Relaxed structures: SnGe2C

In SnGe2C, every Sn atom was replaced by Si or Pb. Each began in the structure of SnGe2C, and the atoms and the lattice relaxed within its symmetry.

SnGe2C (P3m1), unstable to distortion according to a learned potential, relaxed in r2SCAN+rVV10 (VASP):
{"group": "P3m1", "cell": {"a": 3.184, "c": 8.34}, "sites": [["C", "1b", "1/3", "2/3", 0.5468], ["Ge", "1c", "2/3", "1/3", 0.1641], ["Ge", "1c", "2/3", "1/3", 0.4703], ["Sn", "1b", "1/3", "2/3", 0.8189]]}

SnGe2C (P3m1), unstable to distortion according to a learned potential, relaxed in rev-vdW-DF2 (VASP):
{"group": "P3m1", "cell": {"a": 3.21, "c": 8.396}, "sites": [["C", "1b", "1/3", "2/3", 0.5468], ["Ge", "1c", "2/3", "1/3", 0.1626], ["Ge", "1c", "2/3", "1/3", 0.471], ["Sn", "1b", "1/3", "2/3", 0.8196]]}

SiGe2C (P3m1), unstable to distortion according to a learned potential, relaxed in r2SCAN+rVV10 (VASP):
{"group": "P3m1", "cell": {"a": 3.086, "c": 7.885}, "sites": [["C", "1b", "1/3", "2/3", 0.5707], ["Ge", "1c", "2/3", "1/3", 0.1496], ["Ge", "1c", "2/3", "1/3", 0.4752], ["Si", "1b", "1/3", "2/3", 0.8045]]}

SiGe2C (P3m1), unstable to distortion according to a learned potential, relaxed in rev-vdW-DF2 (VASP):
{"group": "P3m1", "cell": {"a": 3.112, "c": 7.935}, "sites": [["C", "1b", "1/3", "2/3", 0.5716], ["Ge", "1c", "2/3", "1/3", 0.1476], ["Ge", "1c", "2/3", "1/3", 0.4758], ["Si", "1b", "1/3", "2/3", 0.805]]}

PbGe2C (P3m1), unstable to distortion according to a learned potential, relaxed in r2SCAN+rVV10 (VASP):
{"group": "P3m1", "cell": {"a": 3.225, "c": 8.532}, "sites": [["C", "1b", "1/3", "2/3", 0.5371], ["Ge", "1c", "2/3", "1/3", 0.1693], ["Ge", "1c", "2/3", "1/3", 0.4694], ["Pb", "1b", "1/3", "2/3", 0.8243]]}

PbGe2C (P3m1), unstable to distortion according to a learned potential, relaxed in rev-vdW-DF2 (VASP):
{"group": "P3m1", "cell": {"a": 3.249, "c": 8.57}, "sites": [["C", "1b", "1/3", "2/3", 0.5371], ["Ge", "1c", "2/3", "1/3", 0.1669], ["Ge", "1c", "2/3", "1/3", 0.4701], ["Pb", "1b", "1/3", "2/3", 0.8259]]}
